Relaxed structures: Si

In pure Si, every Si atom was replaced by Ge or Sn. Each began in the structure of Si, and the atoms and the lattice relaxed within its symmetry.

Si (Pbam), relaxed in r2SCAN:
{"group": "Pbam", "cell": {"a": 7.297, "b": 11.936, "c": 3.845}, "sites": [["Si", "4g", 0.0271, 0.1755, 0], ["Si", "4g", 0.1946, 0.3444, 0], ["Si", "4h", 0.1059, 0.0732, 0.5], ["Si", "4h", 0.1409, 0.4552, 0.5]]}

Si (Pbam), relaxed in PBEsol:
{"group": "Pbam", "cell": {"a": 7.286, "b": 11.897, "c": 3.838}, "sites": [["Si", "4g", 0.0259, 0.1758, 0], ["Si", "4g", 0.1947, 0.3446, 0], ["Si", "4h", 0.1056, 0.0736, 0.5], ["Si", "4h", 0.1412, 0.4553, 0.5]]}

Si (Pbam), relaxed in r2SCAN+rVV10:
{"group": "Pbam", "cell": {"a": 7.287, "b": 11.912, "c": 3.838}, "sites": [["Si", "4g", 0.0265, 0.1757, 0], ["Si", "4g", 0.1942, 0.3445, 0], ["Si", "4h", 0.1059, 0.0735, 0.5], ["Si", "4h", 0.1408, 0.4553, 0.5]]}

Ge (Pbam), relaxed in r2SCAN:
{"group": "Pbam", "cell": {"a": 7.603, "b": 12.442, "c": 4.018}, "sites": [["Ge", "4g", 0.0282, 0.1749, 0], ["Ge", "4g", 0.1949, 0.3443, 0], ["Ge", "4h", 0.1069, 0.073, 0.5], ["Ge", "4h", 0.1401, 0.4546, 0.5]]}

Ge (Pbam), relaxed in PBEsol:
{"group": "Pbam", "cell": {"a": 7.604, "b": 12.422, "c": 4.02}, "sites": [["Ge", "4g", 0.0275, 0.1751, 0], ["Ge", "4g", 0.1953, 0.3444, 0], ["Ge", "4h", 0.1067, 0.0734, 0.5], ["Ge", "4h", 0.1404, 0.4546, 0.5]]}

Ge (Pbam), relaxed in r2SCAN+rVV10:
{"group": "Pbam", "cell": {"a": 7.578, "b": 12.391, "c": 4.003}, "sites": [["Ge", "4g", 0.0274, 0.1752, 0], ["Ge", "4g", 0.1945, 0.3444, 0], ["Ge", "4h", 0.1069, 0.0733, 0.5], ["Ge", "4h", 0.1401, 0.4547, 0.5]]}

Sn (Pbam), relaxed in r2SCAN:
{"group": "Pbam", "cell": {"a": 8.793, "b": 14.367, "c": 4.656}, "sites": [["Sn", "4g", 0.0267, 0.175, 0], ["Sn", "4g", 0.1958, 0.3441, 0], ["Sn", "4h", 0.1069, 0.0736, 0.5], ["Sn", "4h", 0.1404, 0.454, 0.5]]}

Sn (Pbam), relaxed in PBEsol:
{"group": "Pbam", "cell": {"a": 8.766, "b": 14.32, "c": 4.631}, "sites": [["Sn", "4g", 0.0259, 0.1759, 0], ["Sn", "4g", 0.1965, 0.3442, 0], ["Sn", "4h", 0.1062, 0.074, 0.5], ["Sn", "4h", 0.141, 0.4546, 0.5]]}

Sn (Pbam), relaxed in r2SCAN+rVV10:
{"group": "Pbam", "cell": {"a": 8.751, "b": 14.279, "c": 4.63}, "sites": [["Sn", "4g", 0.0253, 0.1755, 0], ["Sn", "4g", 0.195, 0.3442, 0], ["Sn", "4h", 0.1067, 0.0741, 0.5], ["Sn", "4h", 0.1404, 0.4543, 0.5]]}
